Computed properties of Ru2AuGa4 (I4/mmm)

Ru2AuGa4 was derived from Ru2PtGa4 (I4/mmm) by replacing Pt by Au.

How was it computed?
r2SCAN: meta-GGA DFT (our DFT code), gave the structure
HSE06: hybrid DFT (our DFT code), relaxed for itself
PBEsol: plane-wave DFT (our DFT code), relaxed for itself
HISS+SOC: hybrid DFT (our DFT code), relaxed for itself

Computing times, on virtual CPUs of a shared AMD EPYC server
Method | k-points | One run
r2SCAN (our DFT code) | 10×10×10 | 64 s on 1 CPU
r2SCAN (VASP) | 10×10×10 | not given
PBEsol (our DFT code) | 10×10×10 | 49 s on 1 CPU
r2SCAN+SOC (our DFT code) | 10×10×10 | 92 s on 2 CPUs
HSE06 (our DFT code) | 8×8×8 | 42 s on 8 CPUs
HISS+SOC (our DFT code) | 8×8×8 | 3 min on 16 CPUs
PBEsol+DMFT (w2dynamics) | 10×10×10 | not given
One run is the wall time to compute the 7-atom cell from scratch, at fixed geometry with those k-points, plus any analysis of its bands, orbitals and charges, which differs between methods. DMFT's k-points and times are for primitive cells, which can have fewer atoms, and one run covers its bands and all the iterations of its loop.

A machine-learned potential finds that this structure, once disturbed, distorts and gains at least 36 meV per atom. HSE06 tends to make a metal's bands too wide and its moments too large, so a GGA is often nearer to measurement. HISS+SOC tends to make a metal's bands too wide and its moments too large, so a GGA is often nearer to measurement. HISS is a doubly range-separated hybrid on PBE, with exact exchange only at middle range. The density of states is a broadened average over interpolated bands, and can be 20% or more from the value at the Fermi level itself.

What does the calculation predict?
Method | Formation energy (eV/atom) | Volume per atom (Å³) | Density of states at E_F (states/eV per atom) | Highest phonon at Γ (cm⁻¹)
r2SCAN | −0.178 | 15.73 | 0.48 | n/a
HSE06 | −0.257 | 15.68 | 0.33 | 246
PBEsol | −0.178 | 15.59 | 0.51 | 250
HISS+SOC | n/a | 15.39 | 0.30 | n/a

It has no band gap in r2SCAN. It has none in HSE06 or HISS+SOC either. Dynamical mean-field theory (PBEsol+DMFT in w2dynamics; U = 4.7 eV and J = 0.62 eV on Ru d) describes the paramagnet at 600 K. Such results depend on U and J. The paramagnet is a Fermi liquid. It has a mass enhancement of 1.1 and no large unscreened d moment.

What is known of its stability?
At 0 K, PBEsol finds almost no stiffness against one strain.

Where are the atoms?
data_Ru2AuGa4
_symmetry_space_group_name_H-M 'I4/mmm'
_symmetry_Int_Tables_number 139
_cell_length_a 6.058
_cell_length_b 6.058
_cell_length_c 6
_cell_angle_alpha 90
_cell_angle_beta 90
_cell_angle_gamma 90
loop_
_atom_site_label
_atom_site_fract_x
_atom_site_fract_y
_atom_site_fract_z
Ga1 0.25 0.25 0.25
Ru1 0 0.5 0
Au1 0 0 0